Magnetic moments of SrNi4Ga8 (I4/mmm)

The starting structure is that of CeCu4Al8 (Immm), with Cu replaced by Ni, Al replaced by Ga, and Ce replaced by Sr.

VASP relaxed the atoms and the lattice in PBE, with PBE PAW potentials (Ni_pv, Ga_d, Sr_sv), a 520 eV cutoff, Gaussian smearing of 0.1 eV and 6×6×6 k-points along the computed cell's own vectors. The spins are collinear and spin–orbit coupling is left out, so no moment has an orbital part. An atom's moment is the part within a sphere round it, so the atoms' moments needn't add up to the cell's.

Computing times, on virtual CPUs of a shared Intel Xeon server
Method | k-points | Work | Runs | Total CPU time
PBE (VASP) | 6×6×6 | 1 cell of 13 atoms, relaxed | 7 | 7 h
A total includes any relaxation, mostly from another method's geometry, and further runs for band edges, spin states, other properties or references, whose cells and meshes can differ.

The PBE formation energy is against the pure elements, each relaxed by the same method, and has no fitted corrections. In a test on known compounds, such values lay typically 0.05 eV per atom from measured enthalpies, and over 0.18 in one case of ten. It doesn't show whether the crystal is stable against other compounds.

The crystal is tetragonal, I4/mmm (No. 139), with a = 8.730 Å, c = 5.166 Å. These and the sites are of the conventional cell, and the computed one has 13 atoms.

Element | Site | Position | Spin moment in PBE (μB)
Ni | 8f | 1/4, 1/4, 1/4 | 0.00
Ga | 8i | 0, 0.3452, 0 | 0.00
Ga | 8j | 0, 0.2265, 1/2 | 0.00
Sr | 2a | 0, 0, 0 | 0.00

Net spin moment of the 13-atom cell: PBE gives 0.00 μB
Formation energy: PBE gives −0.346 eV/atom
Volume: PBE gives 15.14 Å³ per atom

In PBE the state given has no atom with a moment of 0.1 μB or more, and no gap or one of under 0.1 eV. Its spins started with sizes of 1.5 μB on Ni. The crystal was first relaxed from a start with parallel spins, and two other patterns of signs were then tried at that geometry. Both ended with much the same moments as the first. An order that wasn't tried may lie lower. The relaxation kept the symmetry of the atoms and their starting spins. Any distortions of under 0.02 Å were then averaged out. The crystal started in the space group Immm and ended in I4/mmm.